Relaxed structures: CaIn2PbBr6

In CaIn2PbBr6, a fraction x of the In atoms was replaced by Tl. Every composition used one cell of 10 atoms with 2 of these sites, and the atoms and the lattice relaxed.

CaIn2PbBr6 (R3), relaxed in PBEsol (VASP):
{"group": "R3", "cell": {"a": 7.887, "c": 19.784}, "sites": [["Br", "9b", 0.0713, 0.7267, 0.0728], ["Br", "9b", 0.0753, 0.3625, 0.5754], ["Ca", "3a", 0, 0, 0.0014], ["In", "3a", 0, 0, 0.2925], ["In", "3a", 0, 0, 0.7911], ["Pb", "3a", 0, 0, 0.5023]]}

CaIn2PbBr6 (R3), relaxed in TPSS (VASP):
{"group": "R3", "cell": {"a": 8.027, "c": 20.338}, "sites": [["Br", "9b", 0.0781, 0.7329, 0.0725], ["Br", "9b", 0.0815, 0.3611, 0.5753], ["Ca", "3a", 0, 0, 0.0005], ["In", "3a", 0, 0, 0.2937], ["In", "3a", 0, 0, 0.7931], ["Pb", "3a", 0, 0, 0.5011]]}

CaIn2PbBr6 (R3), relaxed in mBEEF (VASP):
{"group": "R3", "cell": {"a": 8.071, "c": 20.287}, "sites": [["Br", "9b", 0.0748, 0.7347, 0.0742], ["Br", "9b", 0.0795, 0.3551, 0.5769], ["Ca", "3a", 0, 0, 0.0002], ["In", "3a", 0, 0, 0.2889], ["In", "3a", 0, 0, 0.7882], ["Pb", "3a", 0, 0, 0.5015]]}

CaIn2PbBr6 (R3), relaxed in HSE06 (VASP):
{"group": "R3", "cell": {"a": 8.028, "c": 20.3}, "sites": [["Br", "9b", 0.0097, 0.5978, 0.2603], ["Br", "9b", 0.0257, 0.416, 0.7574], ["Ca", "3a", 0, 0, 0.9993], ["In", "3a", 0, 0, 0.2088], ["In", "3a", 0, 0, 0.7083], ["Pb", "3a", 0, 0, 0.4986]]}

CaTlInPbBr6 (R3), relaxed in PBEsol (VASP):
{"group": "R3", "cell": {"a": 7.884, "c": 19.848}, "sites": [["Br", "9b", 0.0712, 0.7271, 0.0726], ["Br", "9b", 0.074, 0.359, 0.5766], ["Ca", "3a", 0, 0, 0.0007], ["In", "3a", 0, 0, 0.2925], ["Pb", "3a", 0, 0, 0.5023], ["Tl", "3a", 0, 0, 0.7889]]}

CaTlInPbBr6 (R3), relaxed in TPSS (VASP):
{"group": "R3", "cell": {"a": 8.027, "c": 20.392}, "sites": [["Br", "9b", 0.0112, 0.6, 0.2609], ["Br", "9b", 0.024, 0.4131, 0.7567], ["Ca", "3a", 0, 0, 0.0002], ["In", "3a", 0, 0, 0.7064], ["Pb", "3a", 0, 0, 0.4983], ["Tl", "3a", 0, 0, 0.2103]]}

CaTlInPbBr6 (R3), relaxed in mBEEF (VASP):
{"group": "R3", "cell": {"a": 8.072, "c": 20.295}, "sites": [["Br", "9b", 0.0063, 0.599, 0.2591], ["Br", "9b", 0.0191, 0.4115, 0.7554], ["Ca", "3a", 0, 0, 0.9999], ["In", "3a", 0, 0, 0.7112], ["Pb", "3a", 0, 0, 0.4976], ["Tl", "3a", 0, 0, 0.2157]]}

CaTl2PbBr6 (R3), relaxed in PBEsol (VASP):
{"group": "R3", "cell": {"a": 7.895, "c": 19.857}, "sites": [["Br", "9b", 0.0704, 0.7288, 0.0737], ["Br", "9b", 0.0759, 0.3591, 0.5765], ["Ca", "3a", 0, 0, 0.0008], ["Pb", "3a", 0, 0, 0.5016], ["Tl", "3a", 0, 0, 0.2906], ["Tl", "3a", 0, 0, 0.7885]]}

CaTl2PbBr6 (R3), relaxed in TPSS (VASP):
{"group": "R3", "cell": {"a": 8.045, "c": 20.381}, "sites": [["Br", "9b", 0.0086, 0.5984, 0.2596], ["Br", "9b", 0.0242, 0.4151, 0.7567], ["Ca", "3a", 0, 0, 0.9999], ["Pb", "3a", 0, 0, 0.4992], ["Tl", "3a", 0, 0, 0.2106], ["Tl", "3a", 0, 0, 0.7095]]}

CaTl2PbBr6 (R3), relaxed in HSE06 (VASP):
{"group": "R3", "cell": {"a": 8.034, "c": 20.312}, "sites": [["Br", "9b", 0.0066, 0.5972, 0.259], ["Br", "9b", 0.0223, 0.415, 0.7561], ["Ca", "3a", 0, 0, 0.9996], ["Pb", "3a", 0, 0, 0.4988], ["Tl", "3a", 0, 0, 0.2128], ["Tl", "3a", 0, 0, 0.7115]]}
